Relaxed structures: Ag2PdO2

Biaxial strain was applied to Ag2PdO2 in the (010) plane. Positive strain is tensile. The atoms and the rest of the lattice relaxed, so that the only stress is the imposed one.

Ag2PdO2 (Immm), relaxed in PBEsol (VASP):
{"group": "Immm", "cell": {"a": 2.978, "b": 4.496, "c": 9.907}, "sites": [["Ag", "4i", 0, 0, 0.3599], ["O", "4j", 0, 0.5, 0.3598], ["Pd", "2a", 0, 0, 0]]}

Ag2PdO2 (Immm), relaxed in r2SCAN+rVV10 (VASP):
{"group": "Immm", "cell": {"a": 2.997, "b": 4.55, "c": 9.832}, "sites": [["Ag", "4i", 0, 0, 0.3576], ["O", "4j", 0, 0.5, 0.3586], ["Pd", "2a", 0, 0, 0]]}

Ag2PdO2 (Immm), relaxed in LDA (SIESTA):
{"group": "Immm", "cell": {"a": 2.951, "b": 4.494, "c": 9.654}, "sites": [["Ag", "4i", 0, 0, 0.3572], ["O", "4j", 0, 0.5, 0.3564], ["Pd", "2a", 0, 0, 0]]}

Ag2PdO2 (Immm), -2% biaxial strain in the (010) plane, relaxed in r2SCAN (VASP):
{"group": "Immm", "cell": {"a": 2.954, "b": 4.631, "c": 9.737}, "sites": [["Ag", "4i", 0, 0, 0.3581], ["O", "4j", 0, 0.5, 0.3561], ["Pd", "2a", 0, 0, 0]]}

Ag2PdO2 (Immm), -2% biaxial strain in the (010) plane, relaxed in PBEsol (VASP):
{"group": "Immm", "cell": {"a": 2.919, "b": 4.567, "c": 9.71}, "sites": [["Ag", "4i", 0, 0, 0.3601], ["O", "4j", 0, 0.5, 0.3551], ["Pd", "2a", 0, 0, 0]]}

Ag2PdO2 (Immm), -2% biaxial strain in the (010) plane, relaxed in r2SCAN+rVV10 (VASP):
{"group": "Immm", "cell": {"a": 2.937, "b": 4.622, "c": 9.639}, "sites": [["Ag", "4i", 0, 0, 0.3582], ["O", "4j", 0, 0.5, 0.3542], ["Pd", "2a", 0, 0, 0]]}

Ag2PdO2 (Immm), -2% biaxial strain in the (010) plane, relaxed in LDA (SIESTA):
{"group": "Immm", "cell": {"a": 2.891, "b": 4.564, "c": 9.46}, "sites": [["Ag", "4i", 0, 0, 0.358], ["O", "4j", 0, 0.5, 0.352], ["Pd", "2a", 0, 0, 0]]}

Ag2PdO2 (Immm), -1% biaxial strain in the (010) plane, relaxed in r2SCAN (VASP):
{"group": "Immm", "cell": {"a": 2.984, "b": 4.593, "c": 9.837}, "sites": [["Ag", "4i", 0, 0, 0.3578], ["O", "4j", 0, 0.5, 0.3583], ["Pd", "2a", 0, 0, 0]]}

Ag2PdO2 (Immm), -1% biaxial strain in the (010) plane, relaxed in PBEsol (VASP):
{"group": "Immm", "cell": {"a": 2.948, "b": 4.53, "c": 9.809}, "sites": [["Ag", "4i", 0, 0, 0.3599], ["O", "4j", 0, 0.5, 0.3574], ["Pd", "2a", 0, 0, 0]]}

Ag2PdO2 (Immm), -1% biaxial strain in the (010) plane, relaxed in r2SCAN+rVV10 (VASP):
{"group": "Immm", "cell": {"a": 2.967, "b": 4.585, "c": 9.738}, "sites": [["Ag", "4i", 0, 0, 0.3579], ["O", "4j", 0, 0.5, 0.3564], ["Pd", "2a", 0, 0, 0]]}

Ag2PdO2 (Immm), -1% biaxial strain in the (010) plane, relaxed in LDA (SIESTA):
{"group": "Immm", "cell": {"a": 2.921, "b": 4.528, "c": 9.557}, "sites": [["Ag", "4i", 0, 0, 0.3576], ["O", "4j", 0, 0.5, 0.3542], ["Pd", "2a", 0, 0, 0]]}

Ag2PdO2 (Immm), +1% biaxial strain in the (010) plane, relaxed in r2SCAN (VASP):
{"group": "Immm", "cell": {"a": 3.044, "b": 4.522, "c": 10.035}, "sites": [["Ag", "4i", 0, 0, 0.3573], ["O", "4j", 0, 0.5, 0.3628], ["Pd", "2a", 0, 0, 0]]}

Ag2PdO2 (Immm), +1% biaxial strain in the (010) plane, relaxed in PBEsol (VASP):
{"group": "Immm", "cell": {"a": 3.008, "b": 4.463, "c": 10.008}, "sites": [["Ag", "4i", 0, 0, 0.3598], ["O", "4j", 0, 0.5, 0.3622], ["Pd", "2a", 0, 0, 0]]}

Ag2PdO2 (Immm), +1% biaxial strain in the (010) plane, relaxed in r2SCAN+rVV10 (VASP):
{"group": "Immm", "cell": {"a": 3.027, "b": 4.515, "c": 9.934}, "sites": [["Ag", "4i", 0, 0, 0.3573], ["O", "4j", 0, 0.5, 0.3608], ["Pd", "2a", 0, 0, 0]]}

Ag2PdO2 (Immm), +1% biaxial strain in the (010) plane, relaxed in LDA (SIESTA):
{"group": "Immm", "cell": {"a": 2.98, "b": 4.461, "c": 9.75}, "sites": [["Ag", "4i", 0, 0, 0.3568], ["O", "4j", 0, 0.5, 0.3587], ["Pd", "2a", 0, 0, 0]]}

Ag2PdO2 (Immm), +2% biaxial strain in the (010) plane, relaxed in r2SCAN (VASP):
{"group": "Immm", "cell": {"a": 3.074, "b": 4.489, "c": 10.135}, "sites": [["Ag", "4i", 0, 0, 0.3571], ["O", "4j", 0, 0.5, 0.365], ["Pd", "2a", 0, 0, 0]]}

Ag2PdO2 (Immm), +2% biaxial strain in the (010) plane, relaxed in PBEsol (VASP):
{"group": "Immm", "cell": {"a": 3.038, "b": 4.432, "c": 10.107}, "sites": [["Ag", "4i", 0, 0, 0.3598], ["O", "4j", 0, 0.5, 0.3646], ["Pd", "2a", 0, 0, 0]]}

Ag2PdO2 (Immm), +2% biaxial strain in the (010) plane, relaxed in r2SCAN+rVV10 (VASP):
{"group": "Immm", "cell": {"a": 3.057, "b": 4.482, "c": 10.033}, "sites": [["Ag", "4i", 0, 0, 0.3569], ["O", "4j", 0, 0.5, 0.3631], ["Pd", "2a", 0, 0, 0]]}

Ag2PdO2 (Immm), +2% biaxial strain in the (010) plane, relaxed in LDA (SIESTA):
{"group": "Immm", "cell": {"a": 3.009, "b": 4.429, "c": 9.846}, "sites": [["Ag", "4i", 0, 0, 0.3562], ["O", "4j", 0, 0.5, 0.361], ["Pd", "2a", 0, 0, 0]]}

Ag2PdO2 (Immm), +2% biaxial strain in the (010) plane, other dimensions held, relaxed in r2SCAN (VASP):
{"group": "Immm", "cell": {"a": 3.074, "b": 4.557, "c": 10.135}, "sites": [["Ag", "4i", 0, 0, 0.3574], ["O", "4j", 0, 0.5, 0.3649], ["Pd", "2a", 0, 0, 0]]}

Ag2PdO2 (Immm), +2% biaxial strain in the (010) plane, other dimensions held, relaxed in PBEsol (VASP):
{"group": "Immm", "cell": {"a": 3.038, "b": 4.496, "c": 10.107}, "sites": [["Ag", "4i", 0, 0, 0.3604], ["O", "4j", 0, 0.5, 0.3646], ["Pd", "2a", 0, 0, 0]]}

Ag2PdO2 (Immm), +2% biaxial strain in the (010) plane, other dimensions held, relaxed in r2SCAN+rVV10 (VASP):
{"group": "Immm", "cell": {"a": 3.057, "b": 4.55, "c": 10.033}, "sites": [["Ag", "4i", 0, 0, 0.3572], ["O", "4j", 0, 0.5, 0.363], ["Pd", "2a", 0, 0, 0]]}

Ag2PdO2 (Immm), +2% biaxial strain in the (010) plane, other dimensions held, relaxed in LDA (SIESTA):
{"group": "Immm", "cell": {"a": 3.009, "b": 4.494, "c": 9.846}, "sites": [["Ag", "4i", 0, 0, 0.3564], ["O", "4j", 0, 0.5, 0.3611], ["Pd", "2a", 0, 0, 0]]}
